Relaxed structures: Ca2Ta2O7

In Ca2Ta2O7, one Ta atom in 6 was replaced by V, Nb or Hf. All runs used one cell of 33 atoms, in which the atoms and the lattice relaxed.

Ca2Ta2O7 (C2/m), relaxed in r2SCAN+rVV10 (our DFT code):
{"group": "C2/m", "cell": {"a": 6.71, "b": 9.623, "c": 5.492, "beta": 100.55}, "sites": [["Ca", "4g", 0, 0.3117, 0], ["O", "2c", 0, 0, 0.5], ["O", "4i", 0.0652, 0.5, 0.2916], ["O", "8j", 0.2276, 0.1602, 0.2072], ["Ta", "4i", 0.2445, 0.5, 0.6078]]}

Ca2Ta2O7 (C2/m), relaxed in r2SCANh (our DFT code):
{"group": "C2/m", "cell": {"a": 6.693, "b": 9.69, "c": 5.508, "beta": 100.68}, "sites": [["Ca", "4g", 0, 0.3122, 0], ["O", "2c", 0, 0, 0.5], ["O", "4i", 0.0653, 0.5, 0.2936], ["O", "8j", 0.2263, 0.1585, 0.2054], ["Ta", "4i", 0.245, 0.5, 0.6097]]}

V substituting for Ta in Ca2Ta2O7 (C2/m), 1 in 6, relaxed in HSE06 (our DFT code):
33
Lattice="-5.7102 0 -5.3402 -4.4108 -4.8419 5.3509 -4.4108 4.8419 5.3509" pbc="T T T"
V -4.621 0 -3.177
O -6.285 0 -2.634
Ta -8.127 0 -2.019
O -3.584 0 -1.776
O -8.092 -1.542 -1.021
O -8.092 1.542 -1.021
Ca -6.73 -3.066 0.045
Ca -6.73 3.066 0.045
O -5.424 -1.519 1.071
O -5.424 1.519 1.071
O -8.832 -3.469 1.235
O -8.832 3.469 1.235
O -9.986 0 1.548
O -3.241 0 1.581
Ta -5.438 0 2.083
O -7.262 0 2.662
Ta -9.092 0 3.258
O -11.237 0 3.786
O -4.541 0 3.801
O -5.777 -3.291 4.185
O -9.096 -1.54 4.24
O -9.096 1.54 4.24
O -5.777 3.291 4.185
Ca -7.793 -3.028 5.297
Ca -7.793 3.028 5.297
Ca -4.434 -1.888 5.369
Ca -4.434 1.888 5.369
O -6.481 -1.543 6.443
O -6.481 1.543 6.443
O -10.655 0 6.788
Ta -6.436 0 7.436
O -8.18 0 8.201
Ta -10.061 0 8.538

V substituting for Ta in Ca2Ta2O7 (C2/m), 1 in 6, relaxed in PBEsol (our DFT code):
33
Lattice="-5.6996 0 -5.327 -4.3877 -4.8103 5.3216 -4.3877 4.8103 5.3216" pbc="T T T"
V -4.583 0 -3.172
O -6.253 0 -2.633
Ta -8.1 0 -2.029
O -3.554 0 -1.741
O -8.064 -1.547 -1.029
O -8.064 1.547 -1.029
Ca -6.71 -3.043 0.031
Ca -6.71 3.043 0.031
O -5.4 -1.525 1.056
O -5.4 1.525 1.056
O -8.789 -3.421 1.204
O -8.789 3.421 1.204
O -9.951 0 1.51
O -3.223 0 1.553
Ta -5.408 0 2.072
O -7.233 0 2.645
Ta -9.066 0 3.228
O -11.202 0 3.766
O -4.515 0 3.795
O -5.752 -3.249 4.163
O -9.068 -1.546 4.215
O -9.068 1.546 4.215
O -5.752 3.249 4.163
Ca -7.758 -3.01 5.266
Ca -4.407 -1.873 5.341
Ca -4.407 1.873 5.341
Ca -7.758 3.01 5.266
O -6.446 -1.55 6.4
O -6.446 1.55 6.4
O -10.652 0 6.735
Ta -6.406 0 7.395
O -8.159 0 8.135
Ta -10.041 0 8.489

V substituting for Ta in Ca2Ta2O7 (C2/m), 1 in 6, relaxed in r2SCAN (our DFT code):
33
Lattice="-5.7368 0 -5.3304 -4.4196 -4.8161 5.3286 -4.4196 4.8161 5.3286" pbc="T T T"
V -4.627 0 -3.168
O -6.303 0 -2.634
Ta -8.151 0 -2.037
O -3.593 0 -1.751
O -8.125 -1.547 -1.039
O -8.125 1.547 -1.039
Ca -6.757 -3.041 0.034
Ca -6.757 3.041 0.034
O -5.434 -1.524 1.072
O -5.434 1.524 1.072
O -8.847 -3.43 1.216
O -8.847 3.43 1.216
O -10.017 0 1.519
O -3.243 0 1.558
Ta -5.459 0 2.085
O -7.287 0 2.648
Ta -9.123 0 3.228
O -11.278 0 3.77
O -4.552 0 3.795
O -5.799 -3.257 4.159
O -9.135 -1.546 4.21
O -9.135 1.546 4.21
O -5.799 3.257 4.159
Ca -7.815 -3.012 5.273
Ca -4.44 -1.88 5.348
Ca -4.44 1.88 5.348
Ca -7.815 3.012 5.273
O -6.492 -1.548 6.421
O -6.492 1.548 6.421
O -10.699 0 6.748
Ta -6.456 0 7.415
O -8.206 0 8.167
Ta -10.089 0 8.496

V substituting for Ta in Ca2Ta2O7 (C2/m), 1 in 6, relaxed in r2SCAN+rVV10 (our DFT code):
33
Lattice="-5.7426 0 -5.3227 -4.4082 -4.7799 5.3038 -4.4082 4.7799 5.3038" pbc="T T T"
V -4.622 0 -3.159
O -6.297 0 -2.633
Ta -8.149 0 -2.052
O -3.586 0 -1.744
O -8.127 -1.548 -1.058
O -8.127 1.548 -1.058
Ca -6.754 -3.011 0.021
Ca -6.754 3.011 0.021
O -5.423 -1.524 1.069
O -5.423 1.524 1.069
O -8.83 -3.393 1.201
O -8.83 3.393 1.201
O -10.011 0 1.489
O -3.235 0 1.54
Ta -5.451 0 2.08
O -7.28 0 2.628
Ta -9.118 0 3.193
O -11.266 0 3.744
O -4.541 0 3.783
O -5.795 -3.217 4.127
O -5.795 3.217 4.127
O -9.132 -1.549 4.169
O -9.132 1.549 4.169
Ca -7.802 -2.985 5.242
Ca -7.802 2.985 5.242
Ca -4.428 -1.873 5.324
Ca -4.428 1.873 5.324
O -6.476 -1.55 6.398
O -6.476 1.55 6.398
O -10.679 0 6.698
Ta -6.443 0 7.388
O -8.19 0 8.138
Ta -10.077 0 8.446

V substituting for Ta in Ca2Ta2O7 (C2/m), 1 in 6, relaxed in r2SCANh (our DFT code):
33
Lattice="-5.7228 0 -5.323 -4.4106 -4.8115 5.3231 -4.4106 4.8115 5.3231" pbc="T T T"
V -4.619 0 -3.164
O -6.288 0 -2.63
Ta -8.133 0 -2.031
O -3.585 0 -1.756
O -8.106 -1.543 -1.035
O -8.106 1.543 -1.035
Ca -6.742 -3.039 0.036
Ca -6.742 3.039 0.036
O -5.424 -1.52 1.071
O -5.424 1.52 1.071
O -8.829 -3.433 1.219
O -8.829 3.433 1.219
O -9.997 0 1.522
O -3.238 0 1.56
Ta -5.446 0 2.082
O -7.271 0 2.646
Ta -9.103 0 3.227
O -11.251 0 3.765
O -4.541 0 3.788
O -5.786 -3.257 4.155
O -9.114 -1.542 4.206
O -9.114 1.542 4.206
O -5.786 3.257 4.155
Ca -7.798 -3.009 5.267
Ca -4.431 -1.878 5.343
Ca -4.431 1.878 5.343
Ca -7.798 3.009 5.267
O -6.479 -1.544 6.414
O -6.479 1.544 6.414
O -10.67 0 6.742
Ta -6.442 0 7.406
O -8.186 0 8.162
Ta -10.067 0 8.487

Nb substituting for Ta in Ca2Ta2O7 (C2/m), 1 in 6, relaxed in HSE06 (our DFT code):
33
Lattice="-5.6633 0 -5.4254 -4.3719 -4.871 5.4331 -4.3719 4.871 5.4331" pbc="T T T"
Nb -4.378 0 -3.308
O -6.191 0 -2.706
Ta -8.008 0 -2.095
O -3.476 0 -1.612
O -7.993 -1.536 -1.092
O -7.993 1.536 -1.092
Ca -6.684 -3.05 0.009
Ca -6.684 3.05 0.009
O -8.736 -3.352 1.128
O -5.391 -1.533 1.108
O -5.391 1.533 1.108
O -8.736 3.352 1.128
O -9.899 0 1.606
O -3.214 0 1.608
Ta -5.383 0 2.112
O -7.202 0 2.717
Ta -9.021 0 3.322
O -11.191 0 3.836
O -4.509 0 3.834
O -5.673 -3.333 4.316
O -9.013 -1.536 4.323
O -9.013 1.536 4.323
O -5.673 3.333 4.316
Ca -7.715 -3.043 5.431
Ca -4.377 -1.832 5.433
Ca -4.377 1.832 5.433
Ca -7.715 3.043 5.431
O -6.418 -1.536 6.545
O -6.418 1.536 6.545
O -10.901 0 7.026
Ta -6.411 0 7.548
O -8.222 0 8.162
Ta -10.051 0 8.746

Nb substituting for Ta in Ca2Ta2O7 (C2/m), 1 in 6, relaxed in PBEsol (our DFT code):
33
Lattice="-5.6621 0 -5.4035 -4.3586 -4.8398 5.3983 -4.3586 4.8398 5.3983" pbc="T T T"
Nb -4.367 0 -3.295
O -6.186 0 -2.701
Ta -8.005 0 -2.096
O -3.47 0 -1.587
O -7.986 -1.542 -1.091
O -7.986 1.542 -1.091
Ca -6.675 -3.031 -0.001
Ca -6.675 3.031 -0.001
O -8.716 -3.31 1.103
O -5.378 -1.539 1.09
O -5.378 1.539 1.09
O -8.716 3.31 1.103
O -9.885 0 1.568
O -3.209 0 1.578
Ta -5.367 0 2.096
O -7.189 0 2.692
Ta -9.01 0 3.291
O -11.169 0 3.818
O -4.497 0 3.824
O -5.662 -3.295 4.292
O -8.998 -1.542 4.294
O -8.998 1.542 4.294
O -5.662 3.295 4.292
Ca -7.696 -3.025 5.393
Ca -4.363 -1.818 5.398
Ca -4.363 1.818 5.398
Ca -7.696 3.025 5.393
O -6.397 -1.542 6.496
O -6.397 1.542 6.496
O -10.881 0 6.96
Ta -6.386 0 7.501
O -8.201 0 8.108
Ta -10.032 0 8.686

Nb substituting for Ta in Ca2Ta2O7 (C2/m), 1 in 6, relaxed in r2SCAN (our DFT code):
33
Lattice="-5.6954 0 -5.4098 -4.3884 -4.8452 5.4088 -4.3884 4.8452 5.4088" pbc="T T T"
Nb -4.404 0 -3.289
O -6.229 0 -2.703
Ta -8.05 0 -2.105
O -3.494 0 -1.592
O -8.042 -1.541 -1.102
O -8.042 1.541 -1.102
Ca -6.716 -3.03 0.001
Ca -6.716 3.03 0.001
O -8.767 -3.315 1.12
O -5.409 -1.538 1.105
O -5.409 1.538 1.105
O -8.767 3.315 1.12
O -9.943 0 1.579
O -3.228 0 1.587
Ta -5.411 0 2.11
O -7.235 0 2.699
Ta -9.059 0 3.29
O -11.243 0 3.824
O -4.532 0 3.827
O -5.703 -3.301 4.289
O -9.06 -1.542 4.291
O -9.06 1.542 4.291
O -5.703 3.301 4.289
Ca -7.747 -3.025 5.405
Ca -4.393 -1.824 5.409
Ca -4.393 1.824 5.409
Ca -7.747 3.025 5.405
O -6.437 -1.541 6.523
O -6.437 1.541 6.523
O -10.941 0 6.979
Ta -6.437 0 7.526
O -8.253 0 8.129
Ta -10.088 0 8.695

Nb substituting for Ta in Ca2Ta2O7 (C2/m), 1 in 6, relaxed in SG4 (VASP):
33
Lattice="-5.6622 0 -5.4262 -4.3578 -4.8659 5.4202 -4.3578 4.8659 5.4202" pbc="T T T"
Nb -4.368 0 -3.312
O -6.184 0 -2.712
Ta -8.007 0 -2.101
O -3.469 0 -1.602
O -7.981 -1.546 -1.094
O -7.981 1.546 -1.094
Ca -6.674 -3.05 0
Ca -6.674 3.05 0
O -8.72 -3.337 1.108
O -5.381 -1.543 1.092
O -5.381 1.543 1.092
O -8.72 3.337 1.108
O -9.886 0 1.577
O -3.21 0 1.588
Ta -5.363 0 2.101
O -7.188 0 2.704
Ta -9.012 0 3.307
O -11.166 0 3.829
O -4.493 0 3.837
O -5.658 -3.317 4.309
O -8.994 -1.546 4.314
O -8.994 1.546 4.314
O -5.658 3.317 4.309
Ca -7.695 -3.043 5.413
Ca -4.362 -1.828 5.421
Ca -4.362 1.828 5.421
Ca -7.695 3.043 5.413
O -6.4 -1.546 6.52
O -6.4 1.546 6.52
O -10.881 0 6.989
Ta -6.382 0 7.527
O -8.199 0 8.139
Ta -10.034 0 8.722

Nb substituting for Ta in Ca2Ta2O7 (C2/m), 1 in 6, relaxed in r2SCAN+rVV10 (our DFT code):
33
Lattice="-5.7031 0 -5.3987 -4.3809 -4.8098 5.3837 -4.3809 4.8098 5.3837" pbc="T T T"
Nb -4.406 0 -3.276
O -6.233 0 -2.703
Ta -8.054 0 -2.116
O -3.495 0 -1.584
O -8.049 -1.543 -1.117
O -8.049 1.543 -1.117
Ca -6.716 -3.003 -0.009
Ca -6.716 3.003 -0.009
O -8.76 -3.278 1.112
O -5.402 -1.54 1.102
O -5.402 1.54 1.102
O -8.76 3.278 1.112
O -9.942 0 1.552
O -3.226 0 1.569
Ta -5.406 0 2.103
O -7.232 0 2.678
Ta -9.057 0 3.258
O -11.237 0 3.802
O -4.526 0 3.815
O -5.703 -3.264 4.258
O -9.06 -1.543 4.255
O -9.06 1.543 4.255
O -5.703 3.264 4.258
Ca -7.74 -2.998 5.376
Ca -4.386 -1.815 5.384
Ca -4.386 1.815 5.384
Ca -7.74 2.998 5.376
O -6.422 -1.542 6.499
O -6.422 1.542 6.499
O -10.932 0 6.932
Ta -6.425 0 7.498
O -8.242 0 8.09
Ta -10.078 0 8.644

Nb substituting for Ta in Ca2Ta2O7 (C2/m), 1 in 6, relaxed in r2SCANh (our DFT code):
33
Lattice="-5.6801 0 -5.4036 -4.3785 -4.841 5.4046 -4.3785 4.841 5.4046" pbc="T T T"
Nb -4.391 0 -3.287
O -6.211 0 -2.699
Ta -8.028 0 -2.099
O -3.484 0 -1.594
O -8.02 -1.537 -1.099
O -8.02 1.537 -1.099
Ca -6.7 -3.028 0.003
Ca -6.7 3.028 0.003
O -8.747 -3.316 1.121
O -5.397 -1.534 1.106
O -5.397 1.534 1.106
O -8.747 3.316 1.121
O -9.921 0 1.583
O -3.221 0 1.589
Ta -5.397 0 2.107
O -7.218 0 2.698
Ta -9.038 0 3.291
O -11.214 0 3.819
O -4.519 0 3.822
O -5.689 -3.301 4.286
O -9.037 -1.537 4.289
O -9.037 1.537 4.289
O -5.689 3.301 4.286
Ca -7.729 -3.023 5.401
Ca -4.383 -1.822 5.405
Ca -4.383 1.822 5.405
Ca -7.729 3.023 5.401
O -6.423 -1.537 6.517
O -6.423 1.537 6.517
O -10.918 0 6.978
Ta -6.422 0 7.518
O -8.235 0 8.122
Ta -10.065 0 8.691

Hf substituting for Ta in Ca2Ta2O7 (C2/m), 1 in 6, spin-polarized, relaxed in HSE06 (our DFT code):
33
Lattice="-5.6952 0 -5.4785 -4.3855 -4.8744 5.4748 -4.3855 4.8744 5.4748" pbc="T T T"
Hf -4.357 0 -3.265
O -6.261 0 -2.69
Ta -8.046 0 -2.123
O -3.409 0 -1.51
O -8.06 -1.537 -1.111
O -8.06 1.537 -1.111
Ca -6.689 -3.03 -0.041
Ca -6.689 3.03 -0.041
O -8.794 -3.318 1.026
O -8.794 3.318 1.026
O -5.413 -1.536 1.1
O -5.413 1.536 1.1
O -9.94 0 1.614
O -3.25 0 1.64
Ta -5.404 0 2.107
O -7.24 0 2.691
Ta -9.049 0 3.315
O -4.579 0 3.849
O -11.224 0 3.857
O -9.029 -1.552 4.306
O -9.029 1.552 4.306
O -5.66 -3.325 4.373
O -5.66 3.325 4.373
Ca -4.428 -1.772 5.44
Ca -4.428 1.772 5.44
Ca -7.724 -3.049 5.496
Ca -7.724 3.049 5.496
O -6.446 -1.524 6.615
O -6.446 1.524 6.615
O -10.944 0 7.124
Ta -6.454 0 7.635
O -8.256 0 8.24
Ta -10.099 0 8.86

Hf substituting for Ta in Ca2Ta2O7 (C2/m), 1 in 6, spin-polarized, relaxed in PBEsol (our DFT code):
33
Lattice="-5.6896 0 -5.4424 -4.3636 -4.846 5.4201 -4.3636 4.846 5.4201" pbc="T T T"
Hf -4.341 0 -3.311
O -6.258 0 -2.727
Ta -8.04 0 -2.145
O -3.405 0 -1.525
O -8.029 -1.552 -1.141
O -8.029 1.552 -1.141
Ca -6.696 -3.017 -0.028
Ca -6.696 3.017 -0.028
O -8.733 -3.227 1.046
O -8.733 3.227 1.046
O -5.397 -1.54 1.083
O -5.397 1.54 1.083
O -9.922 0 1.569
O -3.243 0 1.581
Ta -5.388 0 2.092
O -7.218 0 2.679
Ta -9.037 0 3.285
O -11.191 0 3.823
O -4.535 0 3.828
O -5.643 -3.289 4.323
O -9.011 -1.548 4.287
O -9.011 1.548 4.287
O -5.643 3.289 4.323
Ca -7.705 -3.031 5.422
Ca -4.38 -1.786 5.419
Ca -4.38 1.786 5.419
Ca -7.705 3.031 5.422
O -6.417 -1.535 6.539
O -6.417 1.535 6.539
O -10.881 0 6.996
Ta -6.414 0 7.557
O -8.22 0 8.159
Ta -10.073 0 8.75

Hf substituting for Ta in Ca2Ta2O7 (C2/m), 1 in 6, spin-polarized, relaxed in r2SCAN (our DFT code):
33
Lattice="-5.7172 0 -5.4444 -4.3983 -4.8562 5.4364 -4.3983 4.8562 5.4364" pbc="T T T"
Hf -4.375 0 -3.269
O -6.282 0 -2.695
Ta -8.067 0 -2.129
O -3.426 0 -1.514
O -8.091 -1.546 -1.121
O -8.091 1.546 -1.121
Ca -6.718 -3.017 -0.035
Ca -6.718 3.017 -0.035
O -8.802 -3.248 1.059
O -5.422 -1.543 1.098
O -5.422 1.543 1.098
O -8.802 3.248 1.059
O -9.975 0 1.586
O -3.257 0 1.609
Ta -5.426 0 2.101
O -7.265 0 2.672
Ta -9.078 0 3.282
O -11.269 0 3.841
O -4.592 0 3.834
O -5.683 -3.305 4.338
O -9.067 -1.556 4.274
O -9.067 1.556 4.274
O -5.683 3.305 4.338
Ca -4.434 -1.769 5.415
Ca -4.434 1.769 5.415
Ca -7.753 -3.035 5.452
Ca -7.753 3.035 5.452
O -6.463 -1.53 6.572
O -6.463 1.53 6.572
O -10.974 0 7.038
Ta -6.482 0 7.591
O -8.289 0 8.18
Ta -10.138 0 8.781

Hf substituting for Ta in Ca2Ta2O7 (C2/m), 1 in 6, spin-polarized, relaxed in r2SCAN+rVV10 (our DFT code):
33
Lattice="-5.739 0 -5.4373 -4.3887 -4.8108 5.4018 -4.3887 4.8108 5.4018" pbc="T T T"
Hf -4.388 0 -3.262
O -6.299 0 -2.711
Ta -8.088 0 -2.153
O -3.438 0 -1.515
O -8.109 -1.55 -1.152
O -8.109 1.55 -1.152
Ca -6.725 -2.983 -0.048
Ca -6.725 2.983 -0.048
O -8.796 -3.189 1.057
O -5.417 -1.543 1.089
O -5.417 1.543 1.089
O -8.796 3.189 1.057
O -9.983 0 1.543
O -3.255 0 1.584
Ta -5.423 0 2.09
O -7.265 0 2.643
Ta -9.083 0 3.231
O -11.271 0 3.804
O -4.582 0 3.816
O -9.075 -1.558 4.218
O -9.075 1.558 4.218
O -5.691 -3.257 4.289
O -5.691 3.257 4.289
Ca -7.748 -2.999 5.403
Ca -4.426 -1.764 5.383
Ca -4.426 1.764 5.383
Ca -7.748 2.999 5.403
O -6.447 -1.531 6.54
O -6.447 1.531 6.54
O -10.965 0 6.963
Ta -6.468 0 7.556
O -8.277 0 8.131
Ta -10.133 0 8.702

Hf substituting for Ta in Ca2Ta2O7 (C2/m), 1 in 6, spin-polarized, relaxed in r2SCANh (our DFT code):
33
Lattice="-5.7065 0 -5.448 -4.3893 -4.8486 5.4392 -4.3893 4.8486 5.4392" pbc="T T T"
Hf -4.367 0 -3.252
O -6.269 0 -2.684
Ta -8.054 0 -2.125
O -3.416 0 -1.504
O -8.077 -1.54 -1.118
O -8.077 1.54 -1.118
Ca -6.7 -3.013 -0.041
Ca -6.7 3.013 -0.041
O -8.797 -3.275 1.033
O -8.797 3.275 1.033
O -5.414 -1.538 1.096
O -5.414 1.538 1.096
O -9.952 0 1.59
O -3.252 0 1.618
Ta -5.412 0 2.098
O -7.248 0 2.671
Ta -9.058 0 3.283
O -11.24 0 3.838
O -4.584 0 3.831
O -5.673 -3.299 4.339
O -9.046 -1.555 4.269
O -9.046 1.555 4.269
O -5.673 3.299 4.339
Ca -4.43 -1.764 5.409
Ca -4.43 1.764 5.409
Ca -7.735 -3.03 5.458
Ca -7.735 3.03 5.458
O -6.449 -1.525 6.579
O -6.449 1.525 6.579
O -10.956 0 7.056
Ta -6.465 0 7.596
O -8.266 0 8.194
Ta -10.114 0 8.792
